Relaxed structures from a DFT study of InGaZnO4 (R3m) with Mg on 11.1% of the Zn sites (1.4×10²¹ cm⁻³); crystal with Ga and Zn in separate layers, periodic array of neutral dopants, at the undoped r2SCAN lattice

They can include metastable forms, forms that only their symmetry keeps from distorting, and reference structures, such as a clean host or a free molecule. Many lattices were held, and may come from another functional.

A doped cell (9 Ga, 9 In, 1 Mg, 36 O and 8 Zn atoms), relaxed in r2SCAN on the undoped crystal's lattice:
63
Lattice="-4.966 8.6013 0 9.932 0 0 4.966 -0.9557 -8.5883" pbc="T T T"
Mg 4.97 4.775 -8.524
O 4.97 0.954 -8.036
O 8.282 0.953 -8.031
O 11.589 0.953 -8.031
O 3.304 3.812 -8.04
O 6.635 3.813 -8.039
O 9.936 3.816 -8.034
O 1.662 6.686 -8.033
O 4.969 6.701 -8.041
O 8.279 6.686 -8.033
O 4.969 4.776 -6.168
Ga 4.97 0.95 -6.061
Ga 8.281 0.953 -6.061
Ga 11.59 0.953 -6.062
O 3.315 1.904 -6.072
O 6.624 1.905 -6.073
O 9.936 1.91 -6.076
Ga 3.306 3.815 -6.067
Ga 6.633 3.816 -6.066
Ga 9.936 3.82 -6.059
O 1.656 4.777 -6.078
O 8.285 4.776 -6.078
Ga 1.657 6.687 -6.059
Ga 4.97 6.697 -6.069
Ga 8.283 6.686 -6.059
O 0.004 7.641 -6.084
O 3.31 7.644 -6.071
O 6.629 7.643 -6.071
O 4.97 0.945 -4.107
O 1.656 0.953 -4.109
O 8.283 0.953 -4.108
O 0.005 3.824 -4.102
O 3.322 3.83 -4.116
O 6.619 3.83 -4.116
O -1.645 6.685 -4.103
O 1.653 6.685 -4.103
O 4.97 6.674 -4.119
In 3.316 1.909 -3.049
In 6.624 1.909 -3.048
In 9.935 1.909 -3.036
In 1.654 4.78 -3.025
In 4.971 4.775 -3.028
In 8.287 4.78 -3.025
In 0.004 7.635 -3.015
In 3.315 7.641 -3.044
In 6.625 7.642 -3.044
O 3.309 0.001 -1.981
O 6.63 0 -1.981
O 9.935 -0.007 -1.983
O 1.663 2.863 -1.983
O 4.97 2.862 -1.982
O 8.275 2.863 -1.982
O 3.317 5.733 -1.979
O 6.624 5.734 -1.979
O 0.004 5.73 -1.933
Zn 3.315 0.003 -0.011
Zn 6.626 0.002 -0.011
Zn 1.665 2.862 -0.011
Zn 4.97 2.863 -0.011
Zn 8.275 2.861 -0.011
Zn 3.319 5.728 -0.008
Zn 6.623 5.727 -0.008
Zn 4.97 8.596 -0.01
